Crystal record: YSc4GaN6 (Cm)

YSc4GaN6 was built from YSc4InN6 (Cm; itself made from ScN by substitution) by replacing In by Ga.

Method
The geometry is from r2SCAN (VASP, 520 eV cutoff) under symmetry constraints. Single-point runs followed with the hybrid HSE03 (VASP). Values from PBEsol (VASP) follow a separate relaxation.

Computing times, on virtual CPUs of a shared Intel Xeon server
Method | k-points | One run
r2SCAN (VASP) | 7×4×7 | 5.4 min on 2 CPUs
PBEsol (VASP) | 7×4×7 | 3.8 min on 2 CPUs
rSCAN (VASP) | 7×4×7 | 7.1 min on 2 CPUs
HSE03 (VASP) | 4×2×4 | 6.8 min on 16 CPUs
One run is the wall time to compute the 12-atom cell from scratch, at fixed geometry with those k-points, plus any analysis of its bands, orbitals and charges, which differs between methods.

Structure
The crystal is monoclinic (Cm). Its primitive cell in POSCAR format:
YSc4GaN6
1.0
-3.2146 0 0
0 -6.4021 0.0076
1.6073 1.5616 6.8626
N Sc Y Ga
6 4 1 1
Direct
0.171 0.0864 0.342
0.8285 0.4175 0.6571
0.4989 0.2391 0.9977
0.508 0.7681 0.016
0.1726 0.5867 0.3452
0.8334 0.9068 0.6667
0.9993 0.9986 0.9987
0.6692 0.3326 0.3384
0.3316 0.1588 0.6633
0.6685 0.8363 0.337
0.9969 0.5053 0.9937
0.3221 0.6638 0.6442

Y has 6 N at 2.31 to 2.41 Å; Sc has 6 N at 2.19 to 2.36 Å; Ga has 6 N at 2.05 to 2.55 Å.

Properties
Property | r2SCAN | HSE03 | PBEsol
Band gap (eV) | 0.70 | 1.13 | 0.19
Formation energy (eV/atom) | −1.773 | n/a | −1.667
Volume per atom (Å³) | 11.77 | n/a | 11.52
Harmonic-mean electron mass (m_e) | 0.277 | n/a | n/a
Harmonic-mean hole mass (m_e) | 0.40 | n/a | n/a

In r2SCAN the gap is indirect; the valence edge is mainly N p; the conduction edge is mainly Sc d and Y d.

Stability
At 0 K, the machine-learned potential SevenNet-0+D3(BJ) finds no imaginary vibration in a supercell of 24 atoms.